Relaxed structures: NbMoCo8Al2

One point defect at a time was put into NbMoCo8Al2: Mo-on-Al antisite (next to 3 Al, 12 Co and 1 Mo); Al vacancy (next to 3 Al, 12 Co and 1 Nb); Co vacancy (site 1 of 4). The perfect cell has 36 atoms. Its lattice was held, and the atoms relaxed.

NbMoCo8Al2 (P3m1), spin-polarized, relaxed in r2SCAN:
{"group": "P3m1", "cell": {"a": 4.732, "c": 7.636}, "sites": [["Al", "1b", "1/3", "2/3", 0.433], ["Al", "1c", "2/3", "1/3", 0.5617], ["Co", "1a", 0, 0, 0.0011], ["Co", "1a", 0, 0, 0.5006], ["Co", "3d", 0.1715, 0.343, 0.7458], ["Co", "3d", 0.3423, 0.1711, 0.2543], ["Mo", "1b", "1/3", "2/3", 0.0646], ["Nb", "1c", "2/3", "1/3", 0.9388]]}

A neutral Mo-on-Al antisite (next to 3 Al, 12 Co and 1 Mo) in NbMoCo8Al2 (P3m1), 36-atom cell, spin-polarized, relaxed in r2SCAN:
{"group": "P31m", "cell": {"a": 8.196, "c": 7.636}, "sites": [["Al", "2b", "1/3", "2/3", 0.4322], ["Al", "3c", 0, 0.3274, 0.5588], ["Co", "3c", 0, 0.4957, 0.2534], ["Co", "3c", 0, 0.6626, 0.5015], ["Co", "3c", 0, 0.6685, 0.0008], ["Co", "3c", 0, 0.8374, 0.7492], ["Co", "6d", 0.1634, 0.3352, 0.2545], ["Co", "6d", 0.1706, 0.6643, 0.7456], ["Mo", "1a", 0, 0, 0.0691], ["Mo", "1a", 0, 0, 0.4288], ["Mo", "2b", "1/3", "2/3", 0.063], ["Nb", "3c", 0, 0.334, 0.9398]]}

A neutral Mo-on-Al antisite (next to 3 Al, 12 Co and 1 Mo) in NbMoCo8Al2 (P3m1), 36-atom cell, spin-polarized, relaxed in PBEsol:
{"group": "P31m", "cell": {"a": 8.038, "c": 7.515}, "sites": [["Al", "2b", "1/3", "2/3", 0.4411], ["Al", "3c", 0, 0.3319, 0.5522], ["Co", "3c", 0, 0.4968, 0.2514], ["Co", "3c", 0, 0.663, 0.0006], ["Co", "3c", 0, 0.6675, 0.5015], ["Co", "3c", 0, 0.8361, 0.7503], ["Co", "6d", 0.1653, 0.3341, 0.2486], ["Co", "6d", 0.1694, 0.6658, 0.748], ["Mo", "1a", 0, 0, 0.0932], ["Mo", "1a", 0, 0, 0.4401], ["Mo", "2b", "1/3", "2/3", 0.0802], ["Nb", "3c", 0, 0.3313, 0.9253]]}

A neutral Al vacancy (next to 3 Al, 12 Co and 1 Nb) in NbMoCo8Al2 (P3m1), 36-atom cell, spin-polarized, relaxed in r2SCAN:
{"group": "P31m", "cell": {"a": 8.196, "c": 7.636}, "sites": [["Al", "2b", "1/3", "2/3", 0.5618], ["Al", "3c", 0, 0.6801, 0.4397], ["Co", "3c", 0, 0.1613, 0.2498], ["Co", "3c", 0, 0.3361, 0.9999], ["Co", "3c", 0, 0.3364, 0.5004], ["Co", "3c", 0, 0.5081, 0.7453], ["Co", "6d", 0.1644, 0.8301, 0.7468], ["Co", "6d", 0.1704, 0.5042, 0.2556], ["Mo", "3c", 0, 0.6715, 0.0669], ["Nb", "1a", 0, 0, 0.9167], ["Nb", "2b", "1/3", "2/3", 0.9434]]}

A neutral Al vacancy (next to 3 Al, 12 Co and 1 Nb) in NbMoCo8Al2 (P3m1), 36-atom cell, spin-polarized, relaxed in PBEsol:
{"group": "P31m", "cell": {"a": 8.038, "c": 7.515}, "sites": [["Al", "2b", "1/3", "2/3", 0.5509], ["Al", "3c", 0, 0.6992, 0.4526], ["Co", "3c", 0, 0.1632, 0.2395], ["Co", "3c", 0, 0.3373, 0.5003], ["Co", "3c", 0, 0.3397, 0.9996], ["Co", "3c", 0, 0.5042, 0.7443], ["Co", "6d", 0.1655, 0.8295, 0.7525], ["Co", "6d", 0.1692, 0.5023, 0.2511], ["Mo", "3c", 0, 0.667, 0.0893], ["Nb", "1a", 0, 0, 0.8995], ["Nb", "2b", "1/3", "2/3", 0.9239]]}

A neutral Co vacancy (site 1 of 4) in NbMoCo8Al2 (P3m1), 36-atom cell, spin-polarized, relaxed in r2SCAN:
{"group": "P31m", "cell": {"a": 8.196, "c": 7.636}, "sites": [["Al", "3c", 0, 0.3404, 0.4309], ["Al", "3c", 0, 0.6598, 0.5647], ["Co", "1a", 0, 0, 0.0002], ["Co", "2b", "1/3", "2/3", 0.0007], ["Co", "2b", "1/3", "2/3", 0.5008], ["Co", "3c", 0, 0.1655, 0.7174], ["Co", "3c", 0, 0.8351, 0.2804], ["Co", "6d", 0.1615, 0.4926, 0.7467], ["Co", "6d", 0.1621, 0.6694, 0.2535], ["Mo", "3c", 0, 0.3301, 0.0671], ["Nb", "3c", 0, 0.6728, 0.938]]}

A neutral Co vacancy (site 1 of 4) in NbMoCo8Al2 (P3m1), 36-atom cell, spin-polarized, relaxed in PBEsol (doubtful):
{"group": "P31m", "cell": {"a": 8.038, "c": 7.515}, "sites": [["Al", "3c", 0, 0.337, 0.4434], ["Al", "3c", 0, 0.6654, 0.5554], ["Co", "1a", 0, 0, 0.992], ["Co", "2b", "1/3", "2/3", 0.0026], ["Co", "2b", "1/3", "2/3", 0.5028], ["Co", "3c", 0, 0.1665, 0.7331], ["Co", "3c", 0, 0.8328, 0.2461], ["Co", "6d", 0.1646, 0.4952, 0.7515], ["Co", "6d", 0.165, 0.669, 0.2529], ["Mo", "3c", 0, 0.3383, 0.0874], ["Nb", "3c", 0, 0.6689, 0.9249]]}
